Computed properties of TaCu (Pnma)

TaCu was derived from TaIr (Pnma) by replacing Ir by Cu.

Method
r2SCAN: meta-GGA DFT, gave the structure
HSE06: hybrid DFT, at the r2SCAN geometry
PBEsol: plane-wave DFT, relaxed for itself
PET-OMat-S: machine-learned potential, relaxed for itself

Computing times, on virtual CPUs of a shared AMD EPYC server
Method | k-points | One run
r2SCAN | 7×9×7 | 79 s on 1 CPU
PBEsol | 7×9×7 | 50 s on 1 CPU
r2SCAN+SOC | 7×9×7 | 74 s on 2 CPUs
HSE06 | 6×7×6 | 66 s on 6 CPUs
PET-OMat-S | n/a | under 1 s on 1 CPU
One run is the wall time to compute the 8-atom cell from scratch, at fixed geometry with those k-points, plus any analysis of its bands, orbitals and charges, which differs between methods.

A machine-learned potential finds that this structure, once disturbed, distorts and gains at least 36 meV per atom. HSE06 tends to make a metal's bands too wide and its moments too large, so a GGA is often nearer to measurement. The density of states is a broadened average over interpolated bands, and can be 20% or more from the value at the Fermi level itself.

Structure
The crystal is orthorhombic (Pnma). Its primitive cell in extended XYZ format, in Å:
8
Lattice="5.3715 0 0 0 4.2087 0 0 0 5.273" pbc="T T T"
Ta 3.469 1.052 3.311
Ta 1.902 3.157 1.962
Ta 4.588 3.157 0.674
Ta 0.783 1.052 4.599
Cu 3.053 1.052 0.657
Cu 2.319 3.157 4.616
Cu 5.004 3.157 3.293
Cu 0.367 1.052 1.98

Stability
At 0 K, PBEsol finds it unstable, with imaginary vibration at the zone centre (down to 47i cm⁻¹). In r2SCAN it is unstable against its elements.

Properties
Property | Method and value
Formation energy (eV/atom) | r2SCAN gives 0.184, PBEsol gives 0.178, PET-OMat-S gives 0.192
Volume per atom (Å³) | r2SCAN gives 14.90, PBEsol gives 14.67, PET-OMat-S gives 15.14
Bulk modulus (GPa) | PBEsol gives 200
Density of states at E_F (states/eV per atom) | r2SCAN gives 0.61, HSE06 gives 0.39, PBEsol gives 0.78
Shear modulus (GPa) | PBEsol gives 48
Debye temperature from elasticity (K) | PBEsol gives 255

It has no band gap in r2SCAN, and the states at the Fermi level are mainly Ta d. It has none in HSE06 either.